Crystal record: Cs6OTe2 (P-3m1)

The starting structure is a calculated one from the Alexandria database (agm005594731).

r2SCAN: meta-GGA DFT (our DFT code), gave the structure
HSE06: hybrid DFT (VASP), at the r2SCAN geometry
PBEsol: plane-wave DFT (our DFT code), relaxed for itself

Computing times, on virtual CPUs of a shared AMD EPYC server
Method | k-points | One run
r2SCAN (our DFT code) | 4×4×4 | 48 s on 1 CPU
PBEsol (our DFT code) | 4×4×4 | 26 s on 1 CPU
r2SCAN+D4 (our DFT code) | 4×4×4 | 32 s on 1 CPU
HSE06 (VASP) | 2×2×2 | not given
DD-RSH-CAM (VASP) | 2×2×2 | not given
One run is the wall time to compute the 9-atom cell from scratch, at fixed geometry with those k-points, plus any analysis of its bands, orbitals and charges, which differs between methods. One run of DD-RSH-CAM (VASP) leaves out the run for its permittivity.

Spin-orbit coupling is left out of the properties listed below, though the crystal holds Te.

Band gap (eV): r2SCAN gives 2.13, HSE06 gives 2.61, PBEsol gives 1.81
Formation energy (eV/atom): r2SCAN gives −1.239, PBEsol gives −1.074
Volume per atom (Å³): r2SCAN gives 43.02, PBEsol gives 40.71
Mean static permittivity: r2SCAN gives 10.6, PBEsol gives 11.9
Bulk modulus (GPa): PBEsol gives 14
Harmonic-mean electron mass (m_e): r2SCAN gives 0.381, PBEsol gives 0.298

In r2SCAN the gap is indirect; the valence edge is mainly O p and Te p. The hybrid DD-RSH-CAM in the program VASP disagrees on the band gap, giving 3.44 eV.

At 0 K, r2SCAN finds no imaginary vibration at the zone centre, though the machine-learned potential MACE-MPA-0 finds it unstable, with imaginary vibration at the zone centre (down to 26i cm⁻¹).

The crystal is trigonal (P-3m1). Its primitive cell in extended XYZ format, in Å:
9
Lattice="8.2256 0 0 -4.1128 7.1236 0 0 0 6.6076" pbc="T T T"
O 0 0 0
Te 0 4.749 4.96
Te 4.113 2.375 1.648
Cs -2.007 5.908 1.515
Cs 6.12 1.216 5.093
Cs 0 2.432 1.515
Cs 4.113 4.692 5.093
Cs 2.007 5.908 1.515
Cs 2.106 1.216 5.093

Cs has 1 O at 2.87 and 4 Te at 3.92 to 4.15 Å.